Relaxed structures: Hf2Si3C5

In Hf2Si3C5, one C atom in 15 (site 5 of 5) was replaced by B, N or P. All runs used one cell of 30 atoms, in which the atoms and the lattice relaxed.

Hf2Si3C5 (P3m1), relaxed in PBEsol (GPAW):
{"group": "P3m1", "cell": {"a": 3.255, "c": 13.617}, "sites": [["C", "1a", 0, 0, 0.0702], ["C", "1a", 0, 0, 0.4307], ["C", "1b", "1/3", "2/3", 0.2483], ["C", "1b", "1/3", "2/3", 0.8426], ["C", "1c", "2/3", "1/3", 0.6612], ["Hf", "1a", 0, 0, 0.5941], ["Hf", "1b", "1/3", "2/3", 0.0058], ["Si", "1a", 0, 0, 0.2066], ["Si", "1b", "1/3", "2/3", 0.3899], ["Si", "1c", "2/3", "1/3", 0.8007]]}

B substituting for C (site 5 of 5) in Hf2Si3C5 (P3m1), 1 in 15, spin-polarized, relaxed in PBEsol (GPAW):
{"group": "P31m", "cell": {"a": 5.681, "c": 13.604}, "sites": [["B", "1a", 0, 0, 0.2423], ["C", "1a", 0, 0, 0.8438], ["C", "2b", "1/3", "2/3", 0.2484], ["C", "2b", "1/3", "2/3", 0.8417], ["C", "3c", 0, 0.3336, 0.6611], ["C", "3c", 0, 0.663, 0.069], ["C", "3c", 0, 0.6641, 0.4314], ["Hf", "1a", 0, 0, 0.0083], ["Hf", "2b", "1/3", "2/3", 0.0047], ["Hf", "3c", 0, 0.6672, 0.595], ["Si", "1a", 0, 0, 0.3958], ["Si", "2b", "1/3", "2/3", 0.3893], ["Si", "3c", 0, 0.3333, 0.8008], ["Si", "3c", 0, 0.6536, 0.2066]]}

N substituting for C (site 5 of 5) in Hf2Si3C5 (P3m1), 1 in 15, spin-polarized, relaxed in PBEsol (GPAW):
{"group": "P31m", "cell": {"a": 5.615, "c": 13.646}, "sites": [["C", "1a", 0, 0, 0.8414], ["C", "2b", "1/3", "2/3", 0.2486], ["C", "2b", "1/3", "2/3", 0.8442], ["C", "3c", 0, 0.3346, 0.6619], ["C", "3c", 0, 0.6684, 0.4268], ["C", "3c", 0, 0.6715, 0.0719], ["Hf", "1a", 0, 0, 0.0022], ["Hf", "2b", "1/3", "2/3", 0.0066], ["Hf", "3c", 0, 0.6686, 0.5943], ["N", "1a", 0, 0, 0.2495], ["Si", "1a", 0, 0, 0.3934], ["Si", "2b", "1/3", "2/3", 0.3906], ["Si", "3c", 0, 0.3341, 0.8008], ["Si", "3c", 0, 0.6652, 0.2055]]}

P substituting for C (site 5 of 5) in Hf2Si3C5 (P3m1), 1 in 15, spin-polarized, relaxed in PBEsol (GPAW):
{"group": "P31m", "cell": {"a": 5.698, "c": 13.784}, "sites": [["C", "1a", 0, 0, 0.8443], ["C", "2b", "1/3", "2/3", 0.2481], ["C", "2b", "1/3", "2/3", 0.8407], ["C", "3c", 0, 0.3399, 0.0656], ["C", "3c", 0, 0.3428, 0.4332], ["C", "3c", 0, 0.6652, 0.6627], ["Hf", "1a", 0, 0, 0.0062], ["Hf", "2b", "1/3", "2/3", 0.9996], ["Hf", "3c", 0, 0.3308, 0.5978], ["P", "1a", 0, 0, 0.2506], ["Si", "1a", 0, 0, 0.4166], ["Si", "2b", "1/3", "2/3", 0.3919], ["Si", "3c", 0, 0.376, 0.1979], ["Si", "3c", 0, 0.6666, 0.8]]}
